Computed properties of PbGe3O4 (Pmm2)

This crystal was modelled from PbSn3O4 (Pmm2; itself made from SnO by substitution) by replacing Sn by Ge.

Method
rVV10: plane-wave DFT (our DFT code), gave the structure
PBE0@PBE: hybrid DFT (GPAW), at the rVV10 geometry
r2SCAN+rVV10: meta-GGA DFT (our DFT code), relaxed for itself

Computing times, on virtual CPUs of a shared Intel Xeon (Granite Rapids) server
Method | k-points | One run
rVV10 (our DFT code) | 7×4×6 | 70 s on 1 CPU
r2SCAN+rVV10 (our DFT code) | 7×4×6 | 46 s on 1 CPU
PBE0@PBE (GPAW) | 4×2×3 | not given
One run is the wall time to compute the 8-atom cell from scratch, at fixed geometry with those k-points, plus any analysis of its bands, orbitals and charges, which differs between methods.

The cell's proportions changed by 24% as it relaxed. A machine-learned potential finds that this structure, once disturbed, distorts and gains at least 31 meV per atom. Spin-orbit coupling is left out of the properties listed below, though the crystal holds Pb. The geometry comes from the rVV10 functional, which tends to make lattice constants too large, by up to about 3%.

Structure
{"space_group": "Pmm2 (No. 25)", "abc_angstrom": [4.16, 6.661, 4.761], "angles": [90, 90, 90], "sites": [["O", "1c", 0.5, 0, 0.0314], ["O", "2g", 0, 0.2328, 0.946], ["O", "1d", 0.5, 0.5, 0.0246], ["Ge", "2h", 0.5, 0.2476, 0.7857], ["Ge", "1a", 0, 0, 0.1964], ["Pb", "1b", 0, 0.5, 0.2841]]}

Stability
At 0 K, rVV10 finds it unstable, with imaginary vibration at the zone centre (down to 175i cm⁻¹).

Properties
Property | Method and value
Band gap (eV) | rVV10 gives 0.69, PBE0@PBE gives 2.05, r2SCAN+rVV10 gives 0.61
Formation energy (eV/atom) | rVV10 gives −1.246, r2SCAN+rVV10 gives −1.199
Volume per atom (Å³) | rVV10 gives 16.49, r2SCAN+rVV10 gives 15.37
Harmonic-mean electron mass (m_e) | rVV10 gives 0.340, r2SCAN+rVV10 gives 0.313

In rVV10 the gap is indirect; the valence edge is mainly O p and Ge s; the conduction edge is mainly Ge p and Pb p.